Orthorhombic Ag3Bi from first principles

This crystal was modelled from Ag3Sb (Pmm2) by replacing Sb by Bi.

The geometry is from r2SCAN (VASP, 450 eV cutoff) under symmetry constraints. Values from PBEsol (VASP) follow a separate relaxation.

Computing times, on virtual CPUs of a shared Intel Xeon server
Method | k-points | One run
r2SCAN (VASP) | 12×8×8 | not given
r2SCAN (GPAW) | 12×8×8 | 2.7 min on 8 CPUs
PBEsol (VASP) | 12×8×8 | not given
rSCAN (VASP) | 12×8×8 | not given
One run is the wall time to compute the 4-atom cell from scratch, at fixed geometry with those k-points, plus any analysis of its bands, orbitals and charges, which differs between methods.

A machine-learned potential finds that this structure, once disturbed, distorts and gains at least 7 meV per atom. The Fermi velocity is from interpolated bands, which at times puts it 10 to 20% too low. The density of states is a broadened average over interpolated bands, and can be 20% or more from the value at the Fermi level itself.

The crystal is orthorhombic, Pmm2 (No. 25), with a = 3.317 Å, b = 4.758 Å, c = 5.289 Å. Its sites are Ag 1d (1/2, 1/2, 0.185), 1b (0, 1/2, 0.633), 1c (1/2, 0, 0.506); Bi 1a (0, 0, 0.997).

Formation energy (eV/atom): r2SCAN gives 0.134, PBEsol gives 0.099
Volume per atom (Å³): r2SCAN gives 20.87, PBEsol gives 19.96
Density of states at E_F (states/eV per atom): r2SCAN gives 0.29, PBEsol gives 0.28
Highest phonon at Γ (cm⁻¹): PBEsol gives 143
Mean Fermi velocity (10⁵ m/s): r2SCAN gives 9.8, PBEsol gives 10.0

It has no band gap in r2SCAN, and the states at the Fermi level are mainly Bi p, Ag d and Ag p. The machine-learned potential SevenNet-0 has no result, as it relaxes the parent to another structure.

At 0 K, PBEsol finds no imaginary vibration at the zone centre. In r2SCAN it is unstable against its elements.